Magnetic moments of Sr4Ti2MnO10 (I4/mmm)

The starting structure is that of Sr4Ti3O10 (I4/mmm), with the Ti on one of its sites replaced by Mn.

VASP relaxed the atoms and the lattice in PBE+U, with PBE PAW potentials (O, Ti_pv, Mn_pv, Sr_sv), a 520 eV cutoff, Gaussian smearing of 0.05 eV, U = 3.9 eV on Mn d and 6×6×6 k-points along the computed cell's own vectors. r2SCAN was run once at that geometry, with no U, from the same starting spins. The spins are collinear and spin–orbit coupling is left out, so no moment has an orbital part. An atom's moment is the part within a sphere round it, so the atoms' moments needn't add up to the cell's. In a test, such moments on V to Ni lay typically 0.2 to 0.4 μB from measured ordered moments.

Computing times, on virtual CPUs of a shared server
Method | k-points | Work | Runs | Total CPU time
PBE+U (VASP) | 6×6×6 | 1 cell of 17 atoms, relaxed | 4 | 2.3 h
r2SCAN (VASP) | 6×6×6 | 1 cell of 17 atoms, fixed geometry | 1 | 48 min
A total includes any relaxation, mostly from another method's geometry, and further runs for band edges, spin states, other properties or references, whose cells and meshes can differ.

In a metal, r2SCAN tends to overstate moments. The PBE+U formation energy is against the pure elements, each relaxed by the same method but with no U on Mn. It includes the fitted corrections of Wang et al. (2021) that the Materials Project uses: −0.687 eV for each O and −1.668 eV for each Mn. In a test on known compounds, such values lay typically 0.05 eV per atom from measured enthalpies, and over 0.18 in one case of ten. It doesn't show whether the crystal is stable against other compounds.

The crystal is tetragonal, I4/mmm (No. 139), with a = 3.930 Å, c = 28.174 Å. These and the sites are of the conventional cell, and the computed one has 17 atoms.

Element | Site | Position | Spin moment in PBE+U (μB) | Spin moment in r2SCAN (μB)
O | 8g | 0, 1/2, 0.1385 | 0.01 | 0.00
O | 4e | 0, 0, 0.2090 | 0.00 | 0.00
O | 4c | 0, 1/2, 0 | −0.02 | 0.03
O | 4e | 0, 0, 0.0681 | 0.00 | 0.02
Ti | 4e | 0, 0, 0.1394 | 0.00 | 0.00
Mn | 2a | 0, 0, 0 | 3.21 | 2.82
Sr | 4e | 0, 0, 0.4336 | 0.00 | 0.00
Sr | 4e | 0, 0, 0.2981 | 0.00 | 0.00

Net spin moment of the 17-atom cell: PBE+U gives 3.33 μB, r2SCAN gives 3.06 μB
Formation energy: PBE+U gives −3.197 eV/atom
Volume: PBE+U gives 12.80 Å³ per atom

In PBE+U the state given has parallel spins, and no gap or one of under 0.1 eV. Its spins started with sizes of 0.6 μB on Ti and 5 μB on Mn. The crystal was relaxed from a start with parallel spins. No other order was tried, so the true one is left open. The relaxation kept the symmetry of the atoms and their starting spins. Any distortions of under 0.02 Å were then averaged out.